Computed properties of Ag3NiAl4 (P4/mmm)

Ag3NiAl4 was built from Ir3CoAl4 (P4/mmm) by replacing Ir by Ag, then replacing Co by Ni.

How was it computed?
r2SCAN: meta-GGA DFT (our DFT code), gave the structure
PBEsol: plane-wave DFT (our DFT code), relaxed for itself
MACE-MPA-0: machine-learned potential, relaxed for itself

Computing times, on virtual CPUs of a shared AMD EPYC server
Method | k-points | One run
r2SCAN (our DFT code) | 12×12×3 | 42 s on 1 CPU
PBEsol (our DFT code) | 12×12×3 | 28 s on 1 CPU
r2SCAN+rVV10 (our DFT code) | 12×12×3 | 94 s on 1 CPU
TM (VASP) | 12×12×3 | not given
HSE06 (our DFT code) | 10×10×3 | 47 s on 4 CPUs
MACE-MPA-0 | n/a | under 1 s on 1 CPU
PBEsol+DMFT (w2dynamics) | 12×12×2 | not given
One run is the wall time to compute the 8-atom cell from scratch, at fixed geometry with those k-points, plus any analysis of its bands, orbitals and charges, which differs between methods. DMFT's k-points and times are for primitive cells, which can have fewer atoms, and one run covers its bands and all the iterations of its loop.

The properties listed below are for a state with no moment on Ni. The density of states is a broadened average over interpolated bands, and can be 20% or more from the value at the Fermi level itself.

Where are the atoms?
The crystal is tetragonal (P4/mmm). Its primitive cell in JSON:
{"lattice_angstrom": [[2.907, 0.0, 0.0], [0.0, 2.907, 0.0], [0.0, 0.0, 14.3262]], "species": ["Al", "Al", "Al", "Al", "Ni", "Ag", "Ag", "Ag"], "fractional": [[0.5, 0.5, 0.0965], [0.5, 0.5, 0.9035], [0.5, 0.5, 0.3641], [0.5, 0.5, 0.6359], [0.0, 0.0, 0.0], [0.0, 0.0, 0.5], [0.0, 0.0, 0.2296], [0.0, 0.0, 0.7704]]}

What does the calculation predict?
Property | Method and value
Formation energy (eV/atom) | r2SCAN gives −0.154, PBEsol gives −0.203, MACE-MPA-0 gives −0.177
Volume per atom (Å³) | r2SCAN gives 15.13, PBEsol gives 14.94, MACE-MPA-0 gives 15.42
Bulk modulus (GPa) | MACE-MPA-0 gives 89
Density of states at E_F (states/eV per atom) | r2SCAN gives 0.30, PBEsol gives 0.33

It has no band gap in r2SCAN. It has none in HSE06 either. OFR2 in the program VASP has no result, as it failed a test of convergence. The force field EAM has no result, as it relaxes the parent to another structure. Dynamical mean-field theory (PBEsol+DMFT in w2dynamics; U = 8.5 eV and J = 0.93 eV on Ni d) describes the paramagnet at 600 K. Such results depend on U and J. The paramagnet is a Fermi liquid. It has a mass enhancement of 1.0 and no large unscreened d moment.

What is known of its stability?
At 0 K, r2SCAN finds no imaginary vibration at the zone centre, though PBEsol finds almost no stiffness against one strain.